W2Sn3SSe9 (P3m1)

This crystal was modelled from Ta2Sn3SSe9 (P3m1; itself made from SnSe2 by substitution) by replacing Ta by W.

How was it computed?
The geometry is from r2SCAN+rVV10 (VASP, 500 eV cutoff) under symmetry constraints. Values from rev-vdW-DF2 (VASP) follow a separate relaxation.

Computing times, on virtual CPUs of a shared Intel Xeon server
Method | k-points | One run
r2SCAN+rVV10 (VASP) | 9×9×1 | 3.4 min on 12 CPUs
rev-vdW-DF2 (VASP) | 9×9×1 | 1.9 min on 8 CPUs
MGGAC (VASP) | 9×9×1 | 2.1 min on 4 CPUs
HSEsol (VASP) | 5×5×1 | 15 min on 16 CPUs
One run is the wall time to compute the 15-atom cell from scratch, at fixed geometry with those k-points, plus any analysis of its bands, orbitals and charges, which differs between methods.

A machine-learned potential finds that this structure, once disturbed, distorts and gains at least 66 meV per atom. The formation energy's elemental references include the S8 molecule. The density of states is a broadened average over interpolated bands, and can be 20% or more from the value at the Fermi level itself.

Where are the atoms?
Trigonal, P3m1 (No. 156), with a = 3.651 Å, c = 30.881 Å
S 1b (1/3, 2/3, 0.4553)
Se 1c (2/3, 1/3, 0.1453), 1b (1/3, 2/3, 0.0472), 1c (2/3, 1/3, 0.3546), 1b (1/3, 2/3, 0.2513), 1c (2/3, 1/3, 0.5500), 1c (2/3, 1/3, 0.7457), 1b (1/3, 2/3, 0.6475), 1c (2/3, 1/3, 0.9497), 1b (1/3, 2/3, 0.8517)
Sn 1a (0, 0, 0.1983), 1a (0, 0, 0.4074), 1a (0, 0, 0.7987)
W 1a (0, 0, 0.9985), 1a (0, 0, 0.5987)

What does the calculation predict?
Property | Method and value
Formation energy (eV/atom) | r2SCAN+rVV10 gives −0.322, rev-vdW-DF2 gives −0.249
Volume per atom (Å³) | r2SCAN+rVV10 gives 23.76, rev-vdW-DF2 gives 23.59
Density of states within 0.4 eV of E_F (states/eV per atom) | r2SCAN+rVV10 gives 0.26, rev-vdW-DF2 gives 0.32

It has no band gap in r2SCAN+rVV10, and the states at the Fermi level are mainly W d and Se p.